Relaxed structures: Nb3Sb

A uniaxial stress strained Nb3Sb along [001]. Positive strain is tensile. The atoms and the rest of the lattice relaxed, so that the only stress is the imposed one.

Nb3Sb (Pm-3n), -1.6% uniaxial strain along [001], relaxed in PBE (GPAW):
{"group": "P4_2/mmc", "cell": {"a": 5.305, "c": 5.2}, "sites": [["Nb", "2e", 0, 0, 0.25], ["Nb", "4k", 0.2509, 0.5, 0.5], ["Sb", "2c", 0, 0.5, 0]]}

Nb3Sb (Pm-3n), -0.8% uniaxial strain along [001], relaxed in PBE (GPAW):
{"group": "P4_2/mmc", "cell": {"a": 5.295, "c": 5.242}, "sites": [["Nb", "2e", 0, 0, 0.25], ["Nb", "4k", 0.2504, 0.5, 0.5], ["Sb", "2c", 0, 0.5, 0]]}

Nb3Sb (Pm-3n), +0.8% uniaxial strain along [001], relaxed in PBE (GPAW):
{"group": "P4_2/mmc", "cell": {"a": 5.275, "c": 5.327}, "sites": [["Nb", "2e", 0, 0, 0.25], ["Nb", "4k", 0.2496, 0.5, 0.5], ["Sb", "2c", 0, 0.5, 0]]}

Nb3Sb (Pm-3n), +1.6% uniaxial strain along [001], relaxed in PBE (GPAW):
{"group": "P4_2/mmc", "cell": {"a": 5.265, "c": 5.369}, "sites": [["Nb", "2e", 0, 0, 0.25], ["Nb", "4k", 0.2491, 0.5, 0.5], ["Sb", "2c", 0, 0.5, 0]]}

Nb3Sb (Pm-3n), +1.6% uniaxial strain along [001], other dimensions held, relaxed in PBE (GPAW):
{"group": "P4_2/mmc", "cell": {"a": 5.285, "c": 5.369}, "sites": [["Nb", "2e", 0, 0, 0.25], ["Nb", "4k", 0.2493, 0.5, 0.5], ["Sb", "2c", 0, 0.5, 0]]}
